Relaxed structures: AlSb

Biaxial strain was applied to AlSb in the (0001) plane. Positive strain is tensile. The atoms and the rest of the lattice relaxed, so that the only stress is the imposed one.

AlSb (P63mc), -0.75% biaxial strain in the (0001) plane, relaxed in r2SCAN (VASP):
{"group": "P6_3mc", "cell": {"a": 4.326, "c": 7.208}, "sites": [["Al", "2b", "1/3", "2/3", 0.001], ["Sb", "2b", "1/3", "2/3", 0.3733]]}

AlSb (P63mc), -0.75% biaxial strain in the (0001) plane, relaxed in LDA (Quantum ESPRESSO):
{"group": "P6_3mc", "cell": {"a": 4.271, "c": 7.115}, "sites": [["Al", "2b", "1/3", "2/3", 0.0011], ["Sb", "2b", "1/3", "2/3", 0.3732]]}

AlSb (P63mc), -1.5% biaxial strain in the (0001) plane, relaxed in r2SCAN (VASP):
{"group": "P6_3mc", "cell": {"a": 4.294, "c": 7.233}, "sites": [["Al", "2b", "1/3", "2/3", 0.0019], ["Sb", "2b", "1/3", "2/3", 0.3724]]}

AlSb (P63mc), -1.5% biaxial strain in the (0001) plane, relaxed in LDA (Quantum ESPRESSO):
{"group": "P6_3mc", "cell": {"a": 4.239, "c": 7.142}, "sites": [["Al", "2b", "1/3", "2/3", 0.002], ["Sb", "2b", "1/3", "2/3", 0.3723]]}

AlSb (P63mc), -2.25% biaxial strain in the (0001) plane, relaxed in r2SCAN (VASP):
{"group": "P6_3mc", "cell": {"a": 4.261, "c": 7.258}, "sites": [["Al", "2b", "1/3", "2/3", 0.0028], ["Sb", "2b", "1/3", "2/3", 0.3715]]}

AlSb (P63mc), -2.25% biaxial strain in the (0001) plane, relaxed in PBEsol (VASP):
{"group": "P6_3mc", "cell": {"a": 4.251, "c": 7.244}, "sites": [["Al", "2b", "1/3", "2/3", 0.0029], ["Sb", "2b", "1/3", "2/3", 0.3714]]}

AlSb (P63mc), -2.25% biaxial strain in the (0001) plane, relaxed in LDA (Quantum ESPRESSO):
{"group": "P6_3mc", "cell": {"a": 4.207, "c": 7.17}, "sites": [["Al", "2b", "1/3", "2/3", 0.003], ["Sb", "2b", "1/3", "2/3", 0.3713]]}

AlSb (P63mc), -2.25% biaxial strain in the (0001) plane, other dimensions held, relaxed in r2SCAN (VASP):
{"group": "P6_3mc", "cell": {"a": 4.261, "c": 7.184}, "sites": [["Al", "2b", "1/3", "2/3", 0.0021], ["Sb", "2b", "1/3", "2/3", 0.3722]]}

AlSb (P63mc), -2.25% biaxial strain in the (0001) plane, other dimensions held, relaxed in PBEsol (VASP):
{"group": "P6_3mc", "cell": {"a": 4.251, "c": 7.159}, "sites": [["Al", "2b", "1/3", "2/3", 0.0021], ["Sb", "2b", "1/3", "2/3", 0.3722]]}

AlSb (P63mc), -2.25% biaxial strain in the (0001) plane, other dimensions held, relaxed in LDA (Quantum ESPRESSO):
{"group": "P6_3mc", "cell": {"a": 4.207, "c": 7.088}, "sites": [["Al", "2b", "1/3", "2/3", 0.0022], ["Sb", "2b", "1/3", "2/3", 0.3721]]}
